Computed properties of HfNbMo2 (Fm-3m)

HfNbMo2 was derived from HfTaMo2 (Fm-3m) by replacing Ta by Nb.

The geometry is from r2SCAN (our DFT code, 500 eV cutoff) under symmetry constraints. Values from PBEsol (our DFT code) follow a separate relaxation.

Computing times, on virtual CPUs of a shared Intel Xeon server
Method | k-points | One run
r2SCAN (our DFT code) | 10×10×10 | 25 s on 1 CPU
PBEsol (our DFT code) | 10×10×10 | 17 s on 1 CPU
MGGAC (VASP) | 10×10×10 | not given
SCAN (VASP) | 10×10×10 | not given
HSE06 (our DFT code) | 8×8×8 | 51 s on 4 CPUs
PBEsol+DMFT (w2dynamics) | 16×16×16 | not given
One run is the wall time to compute the 4-atom cell from scratch, at fixed geometry with those k-points, plus any analysis of its bands, orbitals and charges, which differs between methods. DMFT's k-points and times are for primitive cells, which can have fewer atoms, and one run covers its bands and all the iterations of its loop.

The plasma energy is the unscreened one, from the bands' slopes on the Fermi surface, which was sampled on a fine grid of its own, and not on the k-mesh. It is not the plasmon's energy, which is shifted by transitions between bands. Among metals that have been measured, Drude fits to optical data mostly come within 10% of such values for simple and noble metals. They are up to about 40% lower for transition metals and their compounds, and lower still for strongly correlated ones. Spin-orbit coupling can matter with Hf: in tests on metals with 5d elements, it lowered the plasma energy by 5% typically and 17% at most. The resistivity is only the part that phonons cause in a perfect, ordered crystal, by the Boltzmann equation with harmonic phonons and no thermal expansion. In tests, half of 74 compounds measured 1.1 to 2 times r2SCAN's value, or 1.2 to 2.1 times PBEsol's, in part from their defects. A quarter measured more, carbides often several times as much, and a few about a third less than was computed. Spin-orbit coupling is left out, and can matter with Hf: in tests with Ta, W, Re, Ir and Pt, leaving it out put the resistivity 4 to 36% low.

The crystal is cubic (Fm-3m). Its primitive cell in extended XYZ format, in Å:
4
Lattice="0 3.26 3.26 3.26 0 3.26 3.26 3.26 0" pbc="T T T"
Mo 1.63 1.63 1.63
Mo 4.89 4.89 4.89
Hf 0 0 0
Nb 3.26 3.26 3.26

Property | r2SCAN | PBEsol
Formation energy (eV/atom) | −0.032 | −0.047
Volume per atom (Å³) | 17.32 | 16.90
Resistivity from phonons at 300 K (mean over directions), in μΩ cm | 12.8 | 10.6
Drude plasma energy (mean over directions), in eV | 8.06 | 8.16

It has no band gap in r2SCAN. It has none in HSE06 either. The machine-learned potential SevenNet-0 disagrees on the formation energy, giving −0.201 eV/atom. Dynamical mean-field theory (PBEsol+DMFT in w2dynamics; U = 3.2 eV and J = 0.53 eV on Mo d; U = 3 eV and J = 0.48 eV on Nb d) describes the paramagnet at 600 K. Such results depend on U and J. The paramagnet is a Fermi liquid. It has a mass enhancement of 1.1 and no large unscreened d moment.

At 0 K, r2SCAN finds no imaginary vibration in a supercell of 256 atoms, though the machine-learned potential SevenNet-0 finds it unstable against strain.